Computed properties of Mg6Sc6Zr2Ti (Fmmm)

This crystal was derived from Mg2Sc2Zr (I4/mmm) by replacing 33.3% of the Zr by Ti in an ordered pattern.

Method
Structure relaxed by r2SCAN in the program VASP. Relaxed separately: PBEsol (VASP) and the machine-learned potential SevenNet-0.

Computing times, on virtual CPUs of a shared Intel Xeon server
Method | k-points | One run
r2SCAN (VASP) | 8×8×8 | 4.4 min on 16 CPUs
PBEsol (VASP) | 8×8×8 | 4.6 min on 8 CPUs
mBEEF (VASP) | 8×8×8 | 12 min on 8 CPUs
SevenNet-0 | n/a | under 1 s on 1 CPU
One run is the wall time to compute the 15-atom cell from scratch, at fixed geometry with those k-points, plus any analysis of its bands, orbitals and charges, which differs between methods.

The density of states is a broadened average over interpolated bands, and can be 20% or more from the value at the Fermi level itself.

Structure
The crystal is orthorhombic (Fmmm). Its primitive cell in POSCAR format:
Mg6Sc6Zr2Ti
1.0
3.2159 3.2159 0
6.4676 -3.2518 0
-1.6079 -1.6079 -11.0278
Mg Sc Ti Zr
6 6 1 2
Direct
0.7971 0 0.5942
0.1308 0.3336 0.5951
0.4643 0.6664 0.5951
0.5357 0.3336 0.4049
0.8692 0.6664 0.4049
0.2029 0 0.4058
0.5979 0 0.1958
0.9328 0.3306 0.1961
0.2633 0.6694 0.1961
0.7367 0.3306 0.8039
0.0672 0.6694 0.8039
0.4021 0 0.8042
0 0 0
0.3385 0.3231 0
0.6615 0.6769 0

Properties
Property | Method and value
Formation energy (eV/atom) | r2SCAN gives −0.043, PBEsol gives −0.038, SevenNet-0 gives −0.021
Volume per atom (Å³) | r2SCAN gives 22.98, PBEsol gives 22.30, SevenNet-0 gives 23.13
Bulk modulus (GPa) | SevenNet-0 gives 59
Density of states within 0.4 eV of E_F (states/eV per atom) | r2SCAN gives 0.83, PBEsol gives 0.91

It has no band gap in r2SCAN.

Stability
At 0 K, SevenNet-0 finds no imaginary vibration in a supercell of 60 atoms.